Computed properties of HfTiN2Br2 (P21/m)

HfTiN2Br2 was modelled from HfTiN2Cl2 (P21/m; itself made from TiNCl by substitution) by replacing Cl by Br.

Method
The geometry is from PBE+D3(BJ) (GPAW, 850 eV cutoff) under symmetry constraints. Single-point runs followed with the hybrid HSE06 (VASP) and r2SCAN+rVV10 (VASP). Values from the machine-learned potential SevenNet-0+D3(BJ) follow a separate relaxation.

Computing times, on virtual CPUs of a shared server
Method | k-points | One run
PBE+D3(BJ) (GPAW) | 3×7×3 | 3.8 min on 6 CPUs
r2SCAN+rVV10 (VASP) | 3×7×3 | not given
HSE06 (VASP) | 2×4×2 | not given
SevenNet-0+D3(BJ) | n/a | under 1 s on 1 CPU
One run is the wall time to compute the 12-atom cell from scratch, at fixed geometry with those k-points, plus any analysis of its bands, orbitals and charges, which differs between methods.

The formation energy's elemental references include the Br2 molecule.

Structure
The crystal is monoclinic, P21/m (No. 11), with a = 8.028 Å, b = 3.467 Å, c = 9.356 Å, β = 115.0°. Its sites are N 2e (0.098, 1/4, 0.958), 2e (0.387, 3/4, 0.036); Br 2e (0.793, 1/4, 0.352), 2e (0.286, 1/4, 0.319); Ti 2e (0.165, 3/4, 0.085); Hf 2e (0.322, 1/4, 0.893). Hf has 2 Br at 2.71 and 4 N at 2.12 to 2.14 Å; Ti has 2 Br at 2.64 and 4 N at 1.98 to 2.04 Å.

Stability
At 0 K, SevenNet-0+D3(BJ) finds no imaginary vibration in a supercell of 48 atoms.

Properties
Band gap (eV): PBE+D3(BJ) gives 1.13, HSE06 gives 2.17, r2SCAN+rVV10 gives 1.46
Formation energy (eV/atom): PBE+D3(BJ) gives −1.630, SevenNet-0+D3(BJ) gives −1.711
Volume per atom (Å³): PBE+D3(BJ) gives 19.66, SevenNet-0+D3(BJ) gives 19.33
Bulk modulus (GPa): SevenNet-0+D3(BJ) gives 42

In PBE+D3(BJ) the gap is direct; the valence edge is mainly N p; the conduction edge is mainly Ti d and Hf d.